Monoclinic WSnSe4 from first principles

The starting structure is that of WS2 (R3m), with S replaced by Se and half of the W replaced by Sn in one ordered arrangement.

Our DFT code relaxed the cell in r2SCAN+rVV10, with our DFT code's soft PAW datasets, plane waves to 500 eV, Gaussian smearing of 0.1 eV. That geometry also served for the hybrid HSE06 (our DFT code) and the hybrid HSE12+SOC (our DFT code). A copy was also relaxed with rVV10 (our DFT code).

Computing times, on virtual CPUs of a shared AMD EPYC server
Method | k-points | One run
r2SCAN+rVV10 (our DFT code) | 10×5×10 | 3.1 min on 1 CPU
r2SCAN+rVV10 (VASP) | 10×5×10 | not given
rVV10 (our DFT code) | 10×5×10 | 2 min on 1 CPU
r2SCAN (our DFT code) | 10×5×10 | 95 s on 1 CPU
HSE06 (our DFT code) | 8×4×8 | 2 min on 6 CPUs
HSE12+SOC (our DFT code) | 8×4×8 | 7.7 min on 16 CPUs
RPA@r2SCAN (VASP) | n/a | not given
One run is the wall time to compute the 6-atom cell from scratch, at fixed geometry with those k-points, plus any analysis of its bands, orbitals and charges, which differs between methods. The RPA's time for a cell covers about twenty starts of its program, on the primitive cell and several k-meshes, which count as one run.

HSE06 tends to make a metal's bands too wide and its moments too large, so a GGA is often nearer to measurement. HSE12+SOC tends to make a metal's bands too wide and its moments too large, so a GGA is often nearer to measurement. HSE12 is a refit of the screened hybrid HSE06, with more exact exchange. The density of states is a broadened average over interpolated bands, and can be 20% or more from the value at the Fermi level itself.

The crystal is monoclinic (Cm). Its primitive cell in JSON:
{"lattice_angstrom": [[0.0, 3.4611, 0.0], [-0.9531, 0.0, 6.5683], [6.3426, -1.7305, -0.2678]], "species": ["Se", "Se", "Se", "Se", "Sn", "W"], "fractional": [[0.8655, 0.2424, 0.731], [0.131, 0.3462, 0.2621], [0.371, 0.8203, 0.742], [0.6294, 0.9054, 0.2587], [0.4934, 0.5067, 0.9868], [0.0037, 0.0104, 0.0073]]}

Property | Method and value
Formation energy (eV/atom) | r2SCAN+rVV10 gives −0.233, rVV10 gives −0.163
Volume per atom (Å³) | r2SCAN+rVV10 gives 23.88, rVV10 gives 25.03
Density of states at E_F (states/eV per atom) | r2SCAN+rVV10 gives 0.35, HSE06 gives 0.27, rVV10 gives 0.43, HSE12+SOC gives 0.25

It has no band gap in r2SCAN+rVV10, and the states at the Fermi level are mainly Se p and W d. It has none in HSE06 or HSE12+SOC either.

The RPA's numerical error is about 5 meV per atom in a crystal with a clear gap and 15 in one without, or at times three times that, so it doesn't resolve smaller differences. In RPA@r2SCAN (VASP), at the r2SCAN+rVV10 geometry, this crystal's formation energy from the elements is −0.222 eV/atom.